Magnetic moments of Na6Co2O5 (P42/mnm)

The starting structure is that of K6Co2O5 (P42/mnm), with K replaced by Na.

VASP relaxed the atoms and the lattice in PBE+U, with PBE PAW potentials (O, Na_pv, Co), a 520 eV cutoff, Gaussian smearing of 0.05 eV, U = 3.32 eV on Co d and 4×4×2 k-points along the computed cell's own vectors. r2SCAN was run once at that geometry, with no U, from the same starting spins. The spins are collinear and spin–orbit coupling is left out, so no moment has an orbital part. An atom's moment is the part within a sphere round it, so the atoms' moments needn't add up to the cell's. In a test, such moments on V to Ni lay typically 0.2 to 0.4 μB from measured ordered moments. In a test, a search of spin orders like the one below ended with antiparallel spins for three in four known antiferromagnets, and with parallel ones for seven in eight ferromagnets.

Computing times, on virtual CPUs of a shared Intel Xeon server
Method | k-points | Work | Runs | Total CPU time
PBE+U (VASP) | 4×4×2 | 1 cell of 26 atoms, relaxed | 6 | 2.6 h
r2SCAN (VASP) | 4×4×2 | 1 cell of 26 atoms, fixed geometry | 1 | 70 min
A total includes any relaxation, mostly from another method's geometry, and further runs for band edges, spin states, other properties or references, whose cells and meshes can differ.

A machine-learned potential finds that the relaxed structure, once disturbed, distorts and gains about 20 meV per atom or more. The PBE+U formation energy is against the pure elements, each relaxed by the same method but with no U on Co. It includes the fitted corrections of Wang et al. (2021) that the Materials Project uses: −0.687 eV for each O and −1.638 eV for each Co. In a test on known compounds, such values lay typically 0.05 eV per atom from measured enthalpies, and over 0.18 in one case of ten. It doesn't show whether the crystal is stable against other compounds.

Net spin moment of the 26-atom cell: PBE+U gives 0.00 μB, r2SCAN gives 0.00 μB
Formation energy: PBE+U gives −1.460 eV/atom
Volume: PBE+U gives 15.20 Å³ per atom

In PBE+U the state given has antiparallel spins that cancel, and a gap at the computed k-points. Its spins started with sizes of 4 μB on Co. The crystal was first relaxed from a start with parallel spins, and two other patterns of signs were then tried at that geometry. The lower lay 85 meV per atom of Co below the first state, so it was relaxed in its turn and is the one given. The first had parallel spins, with a net moment of 12.00 μB for this cell. An order that wasn't tried may lie lower. The relaxation kept the symmetry of the atoms and their starting spins. Any distortions of under 0.02 Å were then averaged out.

The crystal is tetragonal (P42/mnm). Its 26-atom cell in POSCAR format:
Na6Co2O5
1.0
6.0366 0 0
0 6.0366 0
0 0 10.8466
O Na Co
10 12 4
Direct
0 0 0.5
0.5 0.5 0
0.7915 0.7915 0.1567
0.7085 0.2915 0.3433
0.7915 0.7915 0.8433
0.7085 0.2915 0.6567
0.2085 0.2085 0.1567
0.2085 0.2085 0.8433
0.2915 0.7085 0.6567
0.2915 0.7085 0.3433
0.5 0.5 0.7838
0 0 0.2838
0 0 0.7162
0.5 0.5 0.2162
0.798 0.202 0
0.202 0.798 0
0.298 0.298 0.5
0.702 0.702 0.5
0.5 0 0.75
0 0.5 0.25
0 0.5 0.75
0.5 0 0.25
0.2244 0.7756 0.5
0.7244 0.7244 0
0.7756 0.2244 0.5
0.2756 0.2756 0

Spin moments in μB, in the same order of atoms:
PBE+U: 0.00 0.00 0.16 −0.16 0.16 −0.16 −0.16 −0.16 0.16 0.16 0.00 0.00 0.00 0.00 0.00 0.00 0.00 0.00 0.00 0.00 0.00 0.00 2.49 2.49 −2.49 −2.49
r2SCAN: 0.00 0.00 0.20 −0.20 0.20 −0.20 −0.20 −0.20 0.20 0.20 0.00 0.00 0.00 0.00 0.00 0.00 0.00 0.00 0.00 0.00 0.00 0.00 2.43 2.43 −2.43 −2.43